Crystal record: Ti4Ru2NiAl9 (P4mm)

The starting structure is that of Ti4NiAl11 (P4mm), with 2/11 of the Al replaced by Ru in one ordered arrangement.

Method
Our DFT code relaxed the cell in r2SCAN, with our DFT code's soft PAW datasets, plane waves to 500 eV, Gaussian smearing of 0.1 eV. A copy was also relaxed with the hybrid HSE06 (our DFT code) and PBEsol (our DFT code).

Computing times, on virtual CPUs of a shared AMD EPYC server
Method | k-points | One run
r2SCAN (our DFT code) | 8×8×2 | 94 s on 1 CPU
r2SCAN (VASP) | 8×8×2 | not given
PBEsol (our DFT code) | 8×8×2 | 56 s on 1 CPU
rMS-RPBEl (VASP) | 8×8×2 | not given
r2SCAN (our DFT code, second run) | 8×8×2 | 70 s on 1 CPU
HSE06 (our DFT code) | 8×8×2 | 92 s on 6 CPUs
HISS (our DFT code) | 8×8×2 | 93 s on 6 CPUs
One run is the wall time to compute the 16-atom cell from scratch, at fixed geometry with those k-points, plus any analysis of its bands, orbitals and charges, which differs between methods.

The properties listed below are for a state with no moment on Ni. HSE06 tends to make a metal's bands too wide and its moments too large, so a GGA is often nearer to measurement. The density of states is a broadened average over interpolated bands, and can be 20% or more from the value at the Fermi level itself. The k-mesh alone can make changes of about 3% in the density of states, so its trend here is hardly resolved.

Properties
Property | r2SCAN | HSE06 | PBEsol
Formation energy (eV/atom) | −0.470 | −0.482 | −0.431
Volume per atom (Å³) | 14.75 | 14.70 | 14.60
Bulk modulus (GPa) | n/a | n/a | 139
Density of states within 0.4 eV of E_F (states/eV per atom) | 0.64 | 0.49 | 0.69

It has no band gap in r2SCAN. It has none in HSE06 or HISS either.

Stability
At 0 K, the machine-learned potential PET-OMat-S finds no imaginary vibration in a supercell of 64 atoms.

Structure
data_Ti4Ru2NiAl9
_symmetry_space_group_name_H-M 'P4mm'
_symmetry_Int_Tables_number 99
_cell_length_a 3.902
_cell_length_b 3.902
_cell_length_c 15.498
_cell_angle_alpha 90
_cell_angle_beta 90
_cell_angle_gamma 90
loop_
_atom_site_label
_atom_site_fract_x
_atom_site_fract_y
_atom_site_fract_z
Al1 0 0.5 0.0134
Al2 0 0.5 0.4956
Al3 0 0.5 0.2445
Al4 0 0.5 0.7466
Al5 0.5 0.5 0.8751
Ti1 0.5 0.5 0.3742
Ti2 0 0 0.8872
Ti3 0 0 0.1274
Ti4 0.5 0.5 0.6178
Ni1 0.5 0.5 0.1323
Ru1 0 0 0.6271
Ru2 0 0 0.3584